Relaxed structures: BiTeS2O

One point defect at a time was put into BiTeS2O: O vacancy; Bi vacancy; Te-on-Bi antisite. The perfect cell has 40 atoms. Its lattice was held, and the atoms relaxed.

BiTeS2O (P4/nmm), relaxed in PBEsol:
{"group": "P4/nmm", "origin": 2, "cell": {"a": 3.937, "c": 13.104}, "sites": [["Bi", "2c", 0.25, 0.25, 0.0962], ["O", "2a", 0.25, 0.75, 0], ["S", "2c", 0.25, 0.25, 0.3895], ["S", "2c", 0.25, 0.25, 0.8053], ["Te", "2c", 0.25, 0.25, 0.6206]]}

A neutral O vacancy in BiTeS2O (P4/nmm), 40-atom cell, relaxed in r2SCAN:
{"group": "I-4m2", "cell": {"a": 7.93, "c": 26.589}, "sites": [["Bi", "8i", 0, 0.2484, 0.953], ["Bi", "8i", 0, 0.2504, 0.4536], ["O", "2a", 0, 0, 0], ["O", "4f", 0, 0.5, 0.5001], ["O", "8g", 0.245, 0.245, 0], ["S", "8i", 0, 0.2369, 0.3064], ["S", "8i", 0, 0.2386, 0.8084], ["S", "8i", 0, 0.2458, 0.5968], ["S", "8i", 0, 0.2581, 0.0967], ["Te", "8i", 0, 0.2495, 0.6875], ["Te", "8i", 0, 0.2507, 0.1873]]}

A neutral O vacancy in BiTeS2O (P4/nmm), 40-atom cell, relaxed in PBEsol:
{"group": "I-4m2", "cell": {"a": 7.875, "c": 26.209}, "sites": [["Bi", "8i", 0, 0.2517, 0.9528], ["Bi", "8i", 0, 0.2609, 0.4478], ["O", "2a", 0, 0, 0], ["O", "4f", 0, 0.5, 0.002], ["O", "8g", 0.2472, 0.2472, 0.5], ["S", "8i", 0, 0.2468, 0.5964], ["S", "8i", 0, 0.2477, 0.3051], ["S", "8i", 0, 0.25, 0.8067], ["S", "8i", 0, 0.2574, 0.0971], ["Te", "8i", 0, 0.2504, 0.1917], ["Te", "8i", 0, 0.2519, 0.6898]]}

A neutral Bi vacancy in BiTeS2O (P4/nmm), 40-atom cell, relaxed in r2SCAN:
{"group": "I4mm", "cell": {"a": 7.93, "c": 26.589}, "sites": [["Bi", "2a", 0, 0, 0.5487], ["Bi", "4b", 0, 0.5, 0.0452], ["Bi", "8c", 0.2457, 0.2457, 0.9573], ["O", "8d", 0, 0.242, 0.5032], ["O", "8d", 0, 0.276, 0.9962], ["S", "2a", 0, 0, 0.1967], ["S", "2a", 0, 0, 0.4028], ["S", "2a", 0, 0, 0.6932], ["S", "2a", 0, 0, 0.9035], ["S", "4b", 0, 0.5, 0.1925], ["S", "4b", 0, 0.5, 0.4], ["S", "8c", 0.2402, 0.2402, 0.0976], ["S", "8c", 0.2495, 0.2495, 0.8059], ["Te", "2a", 0, 0, 0.3153], ["Te", "2a", 0, 0, 0.8146], ["Te", "4b", 0, 0.5, 0.313], ["Te", "8c", 0.2494, 0.2494, 0.1838]]}

A neutral Bi vacancy in BiTeS2O (P4/nmm), 40-atom cell, relaxed in PBEsol:
{"group": "I4mm", "cell": {"a": 7.875, "c": 26.209}, "sites": [["Bi", "2a", 0, 0, 0.5505], ["Bi", "4b", 0, 0.5, 0.0464], ["Bi", "8c", 0.2462, 0.2462, 0.9562], ["O", "8d", 0, 0.2424, 0.5032], ["O", "8d", 0, 0.2737, 0.9966], ["S", "2a", 0, 0, 0.1973], ["S", "2a", 0, 0, 0.4031], ["S", "2a", 0, 0, 0.6946], ["S", "2a", 0, 0, 0.9034], ["S", "4b", 0, 0.5, 0.1932], ["S", "4b", 0, 0.5, 0.4004], ["S", "8c", 0.2414, 0.2414, 0.0972], ["S", "8c", 0.2495, 0.2495, 0.8047], ["Te", "2a", 0, 0, 0.3135], ["Te", "2a", 0, 0, 0.8125], ["Te", "4b", 0, 0.5, 0.3114], ["Te", "8c", 0.2496, 0.2496, 0.1855]]}

A neutral Te-on-Bi antisite in BiTeS2O (P4/nmm), 40-atom cell, relaxed in r2SCAN:
{"group": "I4mm", "cell": {"a": 7.93, "c": 26.589}, "sites": [["Bi", "2a", 0, 0, 0.551], ["Bi", "4b", 0, 0.5, 0.0511], ["Bi", "8c", 0.244, 0.244, 0.4513], ["O", "8d", 0, 0.232, 0.0013], ["O", "8d", 0, 0.2578, 0.4997], ["S", "2a", 0, 0, 0.1942], ["S", "2a", 0, 0, 0.4028], ["S", "2a", 0, 0, 0.694], ["S", "2a", 0, 0, 0.9025], ["S", "4b", 0, 0.5, 0.1926], ["S", "4b", 0, 0.5, 0.4035], ["S", "8c", 0.2445, 0.2445, 0.5973], ["S", "8c", 0.2498, 0.2498, 0.8072], ["Te", "2a", 0, 0, 0.0345], ["Te", "2a", 0, 0, 0.3086], ["Te", "2a", 0, 0, 0.8119], ["Te", "4b", 0, 0.5, 0.3113], ["Te", "8c", 0.2485, 0.2485, 0.689]]}

A neutral Te-on-Bi antisite in BiTeS2O (P4/nmm), 40-atom cell, relaxed in PBEsol:
{"group": "I4mm", "cell": {"a": 7.875, "c": 26.209}, "sites": [["Bi", "2a", 0, 0, 0.5502], ["Bi", "4b", 0, 0.5, 0.0517], ["Bi", "8c", 0.2452, 0.2452, 0.4503], ["O", "8d", 0, 0.2345, 0.0015], ["O", "8d", 0, 0.2561, 0.4998], ["S", "2a", 0, 0, 0.1955], ["S", "2a", 0, 0, 0.403], ["S", "2a", 0, 0, 0.6947], ["S", "2a", 0, 0, 0.9029], ["S", "4b", 0, 0.5, 0.1941], ["S", "4b", 0, 0.5, 0.4038], ["S", "8c", 0.2479, 0.2479, 0.597], ["S", "8c", 0.2499, 0.2499, 0.8061], ["Te", "2a", 0, 0, 0.0367], ["Te", "2a", 0, 0, 0.3074], ["Te", "2a", 0, 0, 0.8102], ["Te", "4b", 0, 0.5, 0.3097], ["Te", "8c", 0.249, 0.249, 0.6904]]}
